Relaxed structures: Hf2Ta3

Films of Hf2Ta3 with (001) faces were cut to different thicknesses. Each has the bulk's composition, and bare surfaces. Indices refer to the conventional cell of the ordered crystal (C2/m). On the cubic axes of the simpler crystal in which Hf and Ta aren't told apart, (001) is of the type {433}. The in-plane lattice was held at the bulk's, and all atoms relaxed.

Hf2Ta3 (C2/m), relaxed in r2SCAN:
{"group": "C2/m", "cell": {"a": 13.915, "b": 4.782, "c": 2.952, "beta": 94.63}, "sites": [["Hf", "4i", 0.1065, 0.5, 0.9479], ["Ta", "2c", 0, 0, 0.5], ["Ta", "4i", 0.1999, 0, 0.3643]]}

Hf2Ta3 (C2/m), relaxed in PBEsol:
{"group": "C2/m", "cell": {"a": 13.81, "b": 4.738, "c": 2.921, "beta": 95.3}, "sites": [["Hf", "4i", 0.1059, 0.5, 0.9362], ["Ta", "2c", 0, 0, 0.5], ["Ta", "4i", 0.1998, 0, 0.356]]}

The (001) surface of Hf2Ta3 (C2/m), 5.8 Å film, relaxed in r2SCAN:
10
Lattice="7.3559 -0.0048 0 -1.5514 4.5234 0 0 0 18.4459" pbc="T T F"
Hf 5.238 1.797 6.742
Ta 2.622 0.899 7.48
Ta 5.631 4.459 7.929
Ta 3.094 3.589 8.348
Hf 0.362 2.652 8.796
Hf 4.929 1.69 9.65
Ta 2.198 0.754 10.098
Ta 5.465 4.402 10.516
Ta 2.669 3.443 10.966
Hf 0.053 2.546 11.704

The (001) surface of Hf2Ta3 (C2/m), 5.8 Å film, relaxed in PBEsol:
10
Lattice="7.3004 -0.0003 0 -1.537 4.4812 0 0 0 18.4459" pbc="T T F"
Hf 5.208 1.786 6.769
Ta 2.598 0.891 7.48
Ta 5.599 4.425 7.935
Ta 3.063 3.555 8.358
Hf 0.36 2.628 8.797
Hf 4.894 1.678 9.649
Ta 2.191 0.752 10.088
Ta 5.418 4.362 10.511
Ta 2.656 3.415 10.966
Hf 0.046 2.52 11.677

The (001) surface of Hf2Ta3 (C2/m), 8.7 Å film, relaxed in r2SCAN:
15
Lattice="7.3559 -0.0048 0 -1.5514 4.5234 0 0 0 21.3541" pbc="T T F"
Hf 5.314 1.823 6.673
Ta 2.687 0.922 7.521
Ta 5.695 4.481 8.018
Ta 3.193 3.623 8.233
Hf 0.474 2.69 8.664
Hf 4.994 1.713 9.532
Ta 2.291 0.786 10.179
Ta 5.419 4.387 10.677
Ta 2.743 3.469 11.175
Hf 0.04 2.542 11.822
Hf 4.561 1.564 12.69
Ta 1.841 0.631 13.121
Ta 5.144 4.292 13.336
Ta 2.347 3.333 13.834
Hf -0.28 2.432 14.681

The (001) surface of Hf2Ta3 (C2/m), 8.7 Å film, relaxed in PBEsol:
15
Lattice="7.3004 -0.0003 0 -1.537 4.4812 0 0 0 21.3541" pbc="T T F"
Hf 5.266 1.806 6.719
Ta 2.672 0.917 7.555
Ta 5.652 4.443 8.014
Ta 3.159 3.588 8.298
Hf 0.456 2.661 8.68
Hf 4.967 1.704 9.562
Ta 2.285 0.784 10.187
Ta 5.381 4.35 10.677
Ta 2.714 3.435 11.167
Hf 0.032 2.515 11.792
Hf 4.543 1.558 12.674
Ta 1.84 0.631 13.056
Ta 5.111 4.257 13.34
Ta 2.327 3.302 13.799
Hf -0.267 2.413 14.635

The (001) surface of Hf2Ta3 (C2/m), 11.6 Å film, relaxed in r2SCAN:
20
Lattice="7.3559 -0.0048 0 -1.5514 4.5234 0 0 0 24.2623" pbc="T T F"
Hf 5.45 1.869 6.658
Ta 2.778 0.953 7.501
Ta 0.018 0.006 8.062
Ta 3.307 3.662 8.187
Hf 0.598 2.733 8.607
Hf 5.095 1.748 9.499
Ta 2.398 0.822 10.199
Ta 5.453 4.398 10.792
Ta 2.836 3.501 11.186
Hf 0.135 2.574 11.804
Hf 4.643 1.592 12.458
Ta 1.941 0.666 13.077
Ta 5.129 4.287 13.471
Ta 2.38 3.344 14.063
Hf -0.317 2.419 14.763
Hf 4.179 1.433 15.655
Ta 1.471 0.504 16.076
Ta 4.759 4.16 16.2
Ta 2 3.214 16.761
Hf -0.672 2.297 17.604

The (001) surface of Hf2Ta3 (C2/m), 11.6 Å film, relaxed in PBEsol:
20
Lattice="7.3004 -0.0003 0 -1.537 4.4812 0 0 0 24.2623" pbc="T T F"
Hf 5.299 1.818 6.721
Ta 2.691 0.923 7.587
Ta 5.704 4.46 8.012
Ta 3.225 3.61 8.284
Hf 0.51 2.679 8.691
Hf 5.043 1.73 9.563
Ta 2.365 0.811 10.241
Ta 5.423 4.364 10.752
Ta 2.799 3.464 11.235
Hf 0.114 2.543 11.76
Hf 4.631 1.588 12.502
Ta 1.945 0.667 13.028
Ta 5.084 4.248 13.51
Ta 2.38 3.32 14.022
Hf -0.298 2.402 14.699
Hf 4.235 1.452 15.572
Ta 1.519 0.521 15.979
Ta 4.804 4.152 16.25
Ta 2.053 3.208 16.675
Hf -0.555 2.314 17.541

The (001) surface of Hf2Ta3 (C2/m), 14.5 Å film, relaxed in r2SCAN:
25
Lattice="7.3559 -0.0048 0 -1.5514 4.5234 0 0 0 27.1705" pbc="T T F"
Hf 5.475 1.878 6.64
Ta 2.798 0.96 7.475
Ta 0.028 0.009 8.052
Ta 3.319 3.666 8.179
Hf 0.614 2.738 8.64
Hf 5.119 1.756 9.466
Ta 2.408 0.826 10.155
Ta 5.495 4.412 10.771
Ta 2.867 3.511 11.135
Hf 0.188 2.592 11.819
Hf 4.667 1.601 12.409
Ta 2.01 0.689 13.177
Ta 5.163 4.298 13.585
Ta 2.511 3.389 13.993
Hf -0.146 2.478 14.762
Hf 4.333 1.486 15.351
Ta 1.654 0.567 16.035
Ta 4.83 4.185 16.4
Ta 2.113 3.253 17.016
Hf -0.597 2.323 17.704
Hf 3.907 1.34 18.53
Ta 1.202 0.412 18.991
Ta 4.494 4.069 19.119
Ta 1.724 3.119 19.696
Hf 6.402 2.196 20.531

The (001) surface of Hf2Ta3 (C2/m), 14.5 Å film, relaxed in PBEsol:
25
Lattice="7.3004 -0.0003 0 -1.537 4.4812 0 0 0 27.1705" pbc="T T F"
Hf 5.399 1.852 6.711
Ta 2.782 0.954 7.558
Ta 0.021 0.007 8.053
Ta 3.294 3.634 8.287
Hf 0.597 2.709 8.699
Hf 5.106 1.751 9.531
Ta 2.409 0.826 10.214
Ta 5.475 4.382 10.763
Ta 2.854 3.483 11.192
Hf 0.177 2.565 11.796
Hf 4.648 1.594 12.457
Ta 1.996 0.685 13.142
Ta 5.127 4.262 13.585
Ta 2.493 3.359 14.029
Hf -0.159 2.45 14.713
Hf 4.312 1.479 15.374
Ta 1.636 0.561 15.978
Ta 4.778 4.143 16.407
Ta 2.08 3.218 16.957
Hf -0.616 2.293 17.64
Hf 3.892 1.335 18.471
Ta 1.196 0.41 18.884
Ta 4.469 4.037 19.118
Ta 1.708 3.09 19.612
Hf 6.391 2.192 20.459
